Al3B3N4P2 (Amm2)

The starting structure is that of BN (P6_3/mmc), with 1/3 of the N replaced by P and 1/2 of the B replaced by Al in one ordered arrangement.

PBE+D3(BJ): plane-wave DFT (VASP), gave the structure

Computing times, on virtual CPUs of a shared server
Method | k-points | One run
PBE+D3(BJ) (VASP) | 10×10×5 | 3.2 min on 2 CPUs
r2SCAN+D3(BJ) (VASP) | 10×10×5 | 3 min on 4 CPUs
One run is the wall time to compute the 12-atom cell from scratch, at fixed geometry with those k-points, plus any analysis of its bands, orbitals and charges, which differs between methods.

A machine-learned potential finds that this structure, once disturbed, distorts and gains at least 344 meV per atom. The density of states is a broadened average over interpolated bands, and can be 20% or more from the value at the Fermi level itself. The orbitals' densities at the program's own Fermi level add up to more than the PBE+D3(BJ) density of states. Two such values in three are over 10% too low, and some by half. The formation energy's elemental references include orthorhombic P. A review of the runs doubts the density of states, as the average over energy may be far from the value at the Fermi level itself, and can even change the other way.

The crystal is orthorhombic (Amm2). Its primitive cell in extended XYZ format, in Å:
12
Lattice="0 2.9248 0 0 -1.4624 -8.3915 -5.8332 0 0" pbc="T T T"
B 0 1.462 -7.647
B -2.917 0 -5.964
B -2.917 1.462 -3.992
N 0 0 -6.907
N 0 1.462 -3.859
N -2.917 0 -4.545
N 0 0 -0.766
Al -2.917 0 -0.654
Al 0 0 -4.955
Al 0 1.462 -1.928
P -2.917 1.462 -6.936
P -2.917 1.462 -2.196

Property | PBE+D3(BJ)
Formation energy (eV/atom) | −0.239
Volume per atom (Å³) | 11.93
Density of states within 0.4 eV of E_F (states/eV per atom) | 0.10

It has no band gap in PBE+D3(BJ).